Trigonal Eu2Co12Ni3Cd2 from first principles

The starting structure is that of Nd2Co15Ga2 (R-3m), with Nd replaced by Eu, the Co on one of its sites replaced by Ni, and Ga replaced by Cd.

Method
VASP relaxed the atoms and the lattice in PBE+U, with PBE PAW potentials (Co, Ni_pv, Cd, Eu), a 520 eV cutoff, Gaussian smearing of 0.1 eV, U = 6 eV on Eu f and 4×4×4 k-points along the computed cell's own vectors. The spins are collinear and spin–orbit coupling is left out, so no moment has an orbital part. An atom's moment is the part within a sphere round it, so the atoms' moments needn't add up to the cell's. In a test, such moments on V to Ni lay typically 0.2 to 0.4 μB from measured ordered moments.

Computing times, on virtual CPUs of a shared Intel Xeon server
Method | k-points | Work | Runs | Total CPU time
PBE+U (VASP) | 4×4×4 | 1 cell of 19 atoms, relaxed | 3 | 17 h
A total includes any relaxation, mostly from another method's geometry, and further runs for band edges, spin states, other properties or references, whose cells and meshes can differ.

The PBE+U formation energy is against the pure elements, each relaxed by the same method, and has no fitted corrections. In a test on known compounds, such values lay typically 0.05 eV per atom from measured enthalpies, and over 0.18 in one case of ten.

Results
Net spin moment of the 19-atom cell: PBE+U gives 5.19 μB
Formation energy: PBE+U gives 0.134 eV/atom
Volume: PBE+U gives 13.85 Å³ per atom

In PBE+U the state given has antiparallel spins that don't cancel, and no gap or one of under 0.1 eV. Its spins started with sizes of 2.5 μB on Co, 1.5 μB on Ni and 7 μB on Eu. The crystal was relaxed from a start with the spin of Eu opposed to those of the 3d metals. No other order was tried, so the true one is left open. The relaxation kept the symmetry of the atoms and their starting spins. Any distortions of under 0.02 Å were then averaged out.

As the formation energy is positive, the crystal is unstable against its elements in this method.

Structure
The crystal is trigonal (R-3m). Its 19-atom cell in POSCAR format:
Eu2Co12Ni3Cd2
1.0
4.2987 2.4818 4.1118
-4.2987 2.4818 4.1118
0 -4.9637 4.1118
Co Ni Cd Eu
12 3 2 2
Direct
0.2957 0 0.7043
0.7043 0.2957 0
0 0.7043 0.2957
0.2957 0.7043 0
0 0.2957 0.7043
0.7043 0 0.2957
0.3522 0.8395 0.3522
0.3522 0.3522 0.8395
0.8395 0.3522 0.3522
0.6478 0.1605 0.6478
0.6478 0.6478 0.1605
0.1605 0.6478 0.6478
0 0.5 0
0 0 0.5
0.5 0 0
0.8927 0.8927 0.8927
0.1073 0.1073 0.1073
0.6493 0.6493 0.6493
0.3507 0.3507 0.3507

Spin moments in μB, in the same order of atoms:
PBE+U: 1.62 1.62 1.62 1.62 1.62 1.62 1.54 1.54 1.54 1.54 1.54 1.54 0.49 0.49 0.49 −0.06 −0.06 −6.72 −6.72